Relaxed structures: SrMg2H6

In SrMg2H6, one Mg atom in 6 was replaced by Ca, Sb or Au. All runs used one cell of 27 atoms, in which the atoms and the lattice relaxed.

SrMg2H6 (P-31m), relaxed in PBEsol (VASP):
{"group": "P-31m", "cell": {"a": 5.121, "c": 5.067}, "sites": [["H", "6k", 0, 0.3744, 0.2858], ["Mg", "2d", "1/3", "2/3", 0.5], ["Sr", "1a", 0, 0, 0]]}

Ca substituting for Mg in SrMg2H6 (P-31m), 1 in 6, relaxed in HSE06 (VASP):
{"group": "R32", "cell": {"a": 9.136, "c": 15.35}, "sites": [["Ca", "3b", 0, 0, 0.5], ["H", "18f", 0.0765, 0.2047, 0.2402], ["H", "18f", 0.0886, 0.2355, 0.5729], ["H", "18f", 0.0967, 0.2073, 0.8994], ["Mg", "6c", 0, 0, 0.1699], ["Mg", "9e", 0, 0.3489, 0.5], ["Sr", "9d", 0, 0.6676, 0]]}

Ca substituting for Mg in SrMg2H6 (P-31m), 1 in 6, relaxed in PBEsol (VASP):
{"group": "R32", "cell": {"a": 9.112, "c": 15.106}, "sites": [["Ca", "3a", 0, 0, 0], ["H", "18f", 0.0736, 0.2035, 0.7426], ["H", "18f", 0.0889, 0.2353, 0.0733], ["H", "18f", 0.0983, 0.2074, 0.4001], ["Mg", "6c", 0, 0, 0.3298], ["Mg", "9d", 0, 0.3493, 0], ["Sr", "9e", 0, 0.6656, 0.5]]}

Ca substituting for Mg in SrMg2H6 (P-31m), 1 in 6, relaxed in r2SCAN (VASP):
{"group": "R32", "cell": {"a": 9.132, "c": 15.297}, "sites": [["Ca", "3a", 0, 0, 0], ["H", "18f", 0.0749, 0.2038, 0.74], ["H", "18f", 0.0874, 0.2351, 0.0731], ["H", "18f", 0.0968, 0.2073, 0.3994], ["Mg", "6c", 0, 0, 0.3306], ["Mg", "9d", 0, 0.3493, 0], ["Sr", "9e", 0, 0.6661, 0.5]]}

Au substituting for Mg in SrMg2H6 (P-31m), 1 in 6, spin-polarized, relaxed in HSE06 (VASP):
27
Lattice="2.6791 -4.3966 -4.9255 -5.1742 0.3106 -5.1058 2.3923 4.5233 -5.1824" pbc="T T T"
H -1.618 3.207 -11.728
H -1.59 -2.239 -11.627
H 3.382 0.195 -11.489
Sr -0.206 0.286 -10.086
Sr -2.269 -3.868 -9.965
H 1.833 0.138 -8.735
H -1.063 1.989 -8.698
H -1.263 -1.63 -8.522
H 1.402 2.876 -8.526
Au -2.849 -0.956 -7.881
Mg -2.734 1.935 -7.846
Mg 2.578 -1.328 -7.731
Mg 2.357 1.563 -7.555
Mg -0.114 3.106 -7.444
Mg 0.097 -2.866 -7.28
H -2.12 0.189 -6.792
H 3.316 0.162 -6.712
H 1.05 -1.379 -6.608
H 0.761 1.639 -6.454
H -1.788 3.023 -6.543
H -1.083 -2.603 -5.841
Sr -0.309 -0.249 -5.078
H 1.907 0.132 -3.939
H 1.488 -2.416 -3.763
H 1.575 2.976 -3.781
H -1.078 1.665 -3.696
H -3.201 0.085 -3.431

Au substituting for Mg in SrMg2H6 (P-31m), 1 in 6, spin-polarized, relaxed in PBEsol (VASP):
27
Lattice="2.6353 -4.4181 -4.7399 -5.171 0.3282 -4.9716 2.3254 4.5377 -4.9955" pbc="T T T"
H -1.558 3.067 -11.255
H -1.668 -2.127 -11.219
H 0.785 -1.357 -11.015
H 3.302 0.214 -11.011
H 1.174 1.914 -10.576
Sr -0.383 0.237 -9.717
Sr -2.254 -3.822 -9.624
H -3.119 0.393 -8.905
H 1.741 0.14 -8.529
H -1.072 2 -8.378
H -1.355 -1.683 -8.171
H 1.338 2.906 -8.167
Au -2.989 -0.854 -7.646
Mg -2.769 2 -7.612
Mg 2.502 -1.326 -7.547
Mg 2.273 1.542 -7.311
Mg -0.155 3.114 -7.092
Mg 0.056 -2.886 -7.003
H 3.355 0.156 -6.615
H -2.321 0.276 -6.501
H 0.97 -1.327 -6.412
H 0.699 1.585 -6.164
Sr -0.435 -0.286 -4.905
H 1.553 2.938 -3.775
H 1.391 -2.299 -3.749
H -1.085 1.65 -3.609
H -3.122 0.051 -3.363

Au substituting for Mg in SrMg2H6 (P-31m), 1 in 6, spin-polarized, relaxed in r2SCAN (VASP):
27
Lattice="2.6411 -4.4066 -4.8785 -5.1741 0.2939 -5.0813 2.3701 4.5265 -5.1202" pbc="T T T"
H -1.571 3.064 -11.573
H -1.64 -2.217 -11.535
H 3.326 0.195 -11.361
H 1.237 1.904 -10.906
Sr -0.307 0.253 -9.99
Sr -2.278 -3.879 -9.901
H -3.158 0.391 -9.041
H 1.773 0.127 -8.677
H -1.066 1.972 -8.58
H -1.3 -1.675 -8.413
H 1.376 2.886 -8.407
Au -2.942 -0.918 -7.821
Mg -2.741 1.944 -7.769
Mg 2.528 -1.335 -7.69
Mg 2.314 1.545 -7.502
Mg -0.129 3.107 -7.343
Mg 0.053 -2.877 -7.224
H 3.299 0.149 -6.711
H -2.249 0.213 -6.685
H 1.01 -1.39 -6.56
H -1.806 3.028 -6.47
H 0.741 1.623 -6.375
Sr -0.356 -0.271 -5.036
H 1.433 -2.361 -3.774
H 1.571 2.95 -3.778
H -1.072 1.657 -3.67
H -3.166 0.062 -3.423
